Relaxed structures: MgZnO2

In strained MgZnO2, one O atom in 16 (next to 2 Mg and 3 Zn) was replaced by N or Cl. All runs used one cell of 32 atoms, in which the atoms and the lattice normal to the strained plane relaxed.

MgZnO2 (Amm2), under -0.5% of biaxial strain in the (10-10) plane, relaxed in PBEsol (VASP):
{"group": "Amm2", "cell": {"a": 4.26, "b": 3.458, "c": 6.056}, "sites": [["Mg", "2b", 0.5, 0, 0.666], ["O", "2a", 0, 0, 0.6656], ["O", "2b", 0.5, 0, 0.3343], ["Zn", "2a", 0, 0, 0.3341]]}

N substituting for O (next to 2 Mg and 3 Zn) in MgZnO2 (Amm2), under -0.5% of biaxial strain in the (10-10) plane, 1 in 16, spin-polarized, relaxed in PBEsol (VASP):
{"group": "Fmm2", "cell": {"a": 8.519, "b": 13.831, "c": 12.116}, "sites": [["Mg", "8b", 0.25, 0.25, 0.1664], ["Mg", "8d", 0.2487, 0, 0.6675], ["Mg", "16e", 0.2497, 0.1254, 0.9171], ["N", "4a", 0, 0, 0.1675], ["O", "4a", 0, 0, 0.6682], ["O", "8b", 0.25, 0.25, 0.3321], ["O", "8c", 0, 0.1231, 0.4156], ["O", "8c", 0, 0.1275, 0.9197], ["O", "8c", 0, 0.2484, 0.1658], ["O", "8d", 0.2421, 0, 0.8348], ["O", "16e", 0.2433, 0.1257, 0.5822], ["Zn", "4a", 0, 0, 0.3271], ["Zn", "4a", 0, 0, 0.8357], ["Zn", "8c", 0, 0.1204, 0.0859], ["Zn", "8c", 0, 0.1254, 0.5821], ["Zn", "8c", 0, 0.249, 0.3321]]}

Cl substituting for O (next to 2 Mg and 3 Zn) in MgZnO2 (Amm2), under -0.5% of biaxial strain in the (10-10) plane, 1 in 16, relaxed in PBEsol (VASP):
{"group": "Fmm2", "cell": {"a": 8.519, "b": 13.831, "c": 12.546}, "sites": [["Cl", "4a", 0, 0, 0.1728], ["Mg", "8b", 0.25, 0.25, 0.1692], ["Mg", "8d", 0.2269, 0, 0.6678], ["Mg", "16e", 0.2493, 0.1264, 0.9169], ["O", "4a", 0, 0, 0.6689], ["O", "8b", 0.25, 0.25, 0.3305], ["O", "8c", 0, 0.1268, 0.9144], ["O", "8c", 0, 0.1295, 0.4214], ["O", "8c", 0, 0.2472, 0.6692], ["O", "8d", 0.2496, 0, 0.8332], ["O", "16e", 0.2484, 0.1255, 0.081], ["Zn", "4a", 0, 0, 0.3618], ["Zn", "4a", 0, 0, 0.836], ["Zn", "8c", 0, 0.1268, 0.5812], ["Zn", "8c", 0, 0.1451, 0.0682], ["Zn", "8c", 0, 0.2497, 0.3294]]}
